Monoclinic Al4PAsBiSb from first principles

Al4PAsBiSb was built from In4PAsSb2 (Amm2; itself made from InAs by substitution) by replacing 50% of the Sb by Bi in an ordered pattern, then replacing In by Al.

VASP relaxed the cell in r2SCAN, with PBE PAW potentials (Al, P, As, Sb, Bi_d), a 450 eV cutoff, Gaussian smearing of 0.02 eV. That geometry also served for the hybrid HSE06 (VASP). A copy was also relaxed with PBEsol (VASP) and the machine-learned potential PET-MAD-S 1.6+D3(BJ).

Computing times, on virtual CPUs of a shared Intel Xeon server
Method | k-points | One run
r2SCAN (VASP) | 6×4×4 | not given
r2SCAN (GPAW) | 6×4×4 | 2.4 min on 6 CPUs
PBEsol (VASP) | 6×4×4 | not given
mBJ (VASP) | 6×4×4 | not given
r2SCANh (VASP) | 3×2×2 | not given
HSE06 (VASP) | 4×2×2 | not given
PET-MAD-S 1.6+D3(BJ) | n/a | under 1 s on 1 CPU
One run is the wall time to compute the 8-atom cell from scratch, at fixed geometry with those k-points, plus any analysis of its bands, orbitals and charges, which differs between methods. Semilocal runs correct the energies, forces and stresses of HSE06 (VASP) for a coarse k-mesh, and a single run's time leaves them out.

Spin-orbit coupling is left out of the properties listed below, though the crystal holds Bi and Sb. The formation energy's elemental references include orthorhombic P. The HSE06 k-mesh is coarse, which can put its gap about 0.1 eV off.

Property | r2SCAN | HSE06 | PBEsol | PET-MAD-S 1.6+D3(BJ)
Band gap (eV) | 0.66 | 0.92 | 0.23 | n/a
Formation energy (eV/atom) | −0.330 | n/a | −0.183 | −0.299
Volume per atom (Å³) | 25.86 | n/a | 25.78 | 25.58
Bulk modulus (GPa) | n/a | n/a | n/a | 60
Harmonic-mean hole mass (m_e) | 0.19 | 0.19 | n/a | n/a

In r2SCAN the gap is direct; the valence edge is mainly Bi p.

At 0 K, PET-MAD-S 1.6+D3(BJ) finds no imaginary vibration in a supercell of 16 atoms.

The crystal is monoclinic (Pm). Its primitive cell in extended XYZ format, in Å:
8
Lattice="4.1775 0 0 0 4.1742 5.9295 0 -4.1773 5.9317" pbc="T T T"
P 2.089 -0.004 5.936
As 2.089 0 11.854
Al 2.089 2.039 4.628
Al 0 0.022 7.233
Al 0 -0.024 1.348
Al 2.089 -2.042 4.583
Bi 0 -2.086 8.897
Sb 0 2.083 8.896